Computed properties of Ca6SnGeO2 (P4/mmm)

This crystal was built from Sr3SnO (Pm-3m) by replacing Sr by Ca, then replacing 50% of the Sn by Ge in an ordered pattern, then rearranging the Ge and Sn atoms into a pattern of space group P4/mmm.

Method
Quantum ESPRESSO relaxed the cell in PBEsol, with GBRV 1.5 ultrasoft PBEsol pseudopotentials, cutoffs of 60 Ry for the orbitals and 480 Ry for the density, and Gaussian smearing of 0.02 eV. That geometry also served for the hybrid HSE06 (VASP) and r2SCAN (VASP). A copy was also relaxed with the machine-learned potential SevenNet-l3i5.

Computing times, on virtual CPUs of a shared server
Method | k-points | One run
PBEsol (Quantum ESPRESSO) | 4×4×5 | 4 min on 6 CPUs
r2SCAN (VASP) | 4×4×5 | not given
HSE06 (VASP) | 2×2×3 | not given
SevenNet-l3i5 | n/a | under 1 s on 1 CPU
One run is the wall time to compute the 10-atom cell from scratch, at fixed geometry with those k-points, plus any analysis of its bands, orbitals and charges, which differs between methods.

Properties
Property | Method and value
Band gap (eV) | PBEsol gives 0.00, HSE06 gives 0.41, r2SCAN gives 0.13
Formation energy (eV/atom) | PBEsol gives −1.672, SevenNet-l3i5 gives −1.598
Volume per atom (Å³) | PBEsol gives 21.05, SevenNet-l3i5 gives 22.06
Bulk modulus (GPa) | SevenNet-l3i5 gives 59
Highest TO phonon at Γ (cm⁻¹) | SevenNet-l3i5 gives 304

It has no band gap in PBEsol. Local-orbital LDA in the program CP2K disagrees on the highest TO phonon at Γ, giving 385 cm⁻¹.

Stability
At 0 K, PBEsol in the program VASP finds no imaginary vibration at the zone centre.

Structure
{"space_group": "P4/mmm (No. 123)", "abc_angstrom": [6.681, 6.681, 4.717], "angles": [90, 90, 90], "sites": [["O", "2e", 0, 0.5, 0.5], ["Ca", "4k", 0.2465, 0.2465, 0.5], ["Ca", "2f", 0, 0.5, 0], ["Ge", "1a", 0, 0, 0], ["Sn", "1c", 0.5, 0.5, 0]]}